Crystal record: AlGa3Te4 (Pm-3m)

AlGa3Te4 was derived from GaTe (Fm-3m) by replacing 25% of the Ga by Al in an ordered pattern.

How was it computed?
We optimised the atoms and lattice with plane-wave r2SCAN in our DFT code, keeping the symmetry. For comparison we relaxed it with PBEsol (GPAW) and the machine-learned potential PET-MAD-S 1.6.

Computing times, on virtual CPUs of a shared AMD EPYC server
Method | k-points | One run
r2SCAN (our DFT code) | 6×6×6 | 29 s on 1 CPU
r2SCAN (VASP) | 6×6×6 | not given
PBEsol (GPAW) | 6×6×6 | not given
HSE06 (our DFT code) | 5×5×5 | 39 s on 4 CPUs
HISS (our DFT code) | 5×5×5 | 38 s on 4 CPUs
PET-MAD-S 1.6 | n/a | under 1 s on 1 CPU
One run is the wall time to compute the 8-atom cell from scratch, at fixed geometry with those k-points, plus any analysis of its bands, orbitals and charges, which differs between methods.

The density of states is a broadened average over interpolated bands, and can be 20% or more from the value at the Fermi level itself.

What does the calculation predict?
Formation energy (eV/atom): r2SCAN gives −0.238, PBEsol gives −0.256, PET-MAD-S 1.6 gives −0.260
Volume per atom (Å³): r2SCAN gives 25.03, PBEsol gives 24.23, PET-MAD-S 1.6 gives 24.98
Bulk modulus (GPa): PBEsol gives 59, PET-MAD-S 1.6 gives 56
Density of states within 0.4 eV of E_F (states/eV per atom): r2SCAN gives 0.37, PBEsol gives 0.38

It has no band gap in r2SCAN, and the states at the Fermi level are mainly Te p and Ga s. It has none in HSE06 or HISS either.

What is known of its stability?
At 0 K, r2SCAN finds no imaginary vibration at the zone centre.

Where are the atoms?
data_AlGa3Te4
_symmetry_space_group_name_H-M 'Pm-3m'
_symmetry_Int_Tables_number 221
_cell_length_a 5.85
_cell_length_b 5.85
_cell_length_c 5.85
_cell_angle_alpha 90
_cell_angle_beta 90
_cell_angle_gamma 90
loop_
_atom_site_label
_atom_site_fract_x
_atom_site_fract_y
_atom_site_fract_z
Al1 0 0 0
Ga1 0 0.5 0.5
Te1 0.5 0.5 0.5
Te2 0 0 0.5